Computed properties of Mg4Hg2STe5 (P3m1)

Mg4Hg2STe5 was derived from Pb4Sn2STe5 (P3m1; itself made from PbTe by substitution) by replacing Pb by Mg, then replacing Sn by Hg.

Method
Structure relaxed by r2SCAN in our DFT code. Relaxed separately: the hybrid HSE06 (our DFT code) and PBEsol (our DFT code).

Computing times, on virtual CPUs of a shared AMD EPYC server
Method | k-points | One run
r2SCAN (our DFT code) | 9×9×2 | 2.1 min on 1 CPU
r2SCAN (VASP) | 9×9×2 | not given
PBEsol (our DFT code) | 9×9×2 | 77 s on 1 CPU
TM (VASP) | 9×9×2 | not given
r2SCAN (our DFT code, second run) | 9×9×2 | 85 s on 1 CPU
HSE03+SOC (our DFT code) | 9×9×2 | 8 min on 16 CPUs
HSE06 (our DFT code) | 9×9×2 | 2.5 min on 12 CPUs
One run is the wall time to compute the 12-atom cell from scratch, at fixed geometry with those k-points, plus any analysis of its bands, orbitals and charges, which differs between methods.

A machine-learned potential finds that this structure, once disturbed, distorts and gains at least 67 meV per atom. The formation energy's elemental references include the S8 molecule. HSE06 tends to make a metal's bands too wide and its moments too large, so a GGA is often nearer to measurement. The density of states is a broadened average over interpolated bands, and can be 20% or more from the value at the Fermi level itself.

Structure
The crystal is trigonal (P3m1). Its primitive cell in POSCAR format:
Mg4Hg2STe5
1.0
4.1731 0 0
-2.0866 3.614 0
0 0 20.5932
S Hg Te Mg
1 2 5 4
Direct
0.3333 0.6667 0.6749
0.6667 0.3333 0.5907
0.3333 0.6667 0.9089
0 0 0.0023
0.3333 0.6667 0.1703
0.6667 0.3333 0.3379
0 0 0.5051
0.6667 0.3333 0.8233
0.6667 0.3333 0.0844
0 0 0.2523
0.3333 0.6667 0.4197
0 0 0.7301

Properties
Formation energy (eV/atom): r2SCAN gives −0.662, HSE06 gives −0.647, PBEsol gives −0.559
Volume per atom (Å³): r2SCAN gives 25.88, HSE06 gives 25.61, PBEsol gives 25.14
Density of states within 0.4 eV of E_F (states/eV per atom): r2SCAN gives 0.25, HSE06 gives 0.17, PBEsol gives 0.31

It has no band gap in r2SCAN, and the states at the Fermi level are mainly Te p. It has none in HSE03+SOC or HSE06 either. Local-orbital LDA in the program CP2K has no result, as its relaxation didn't settle in 14 steps.

Stability
At 0 K, the machine-learned potential PET-MAD-S 1.6 finds it unstable, with imaginary vibration at the zone centre (down to 49i cm⁻¹).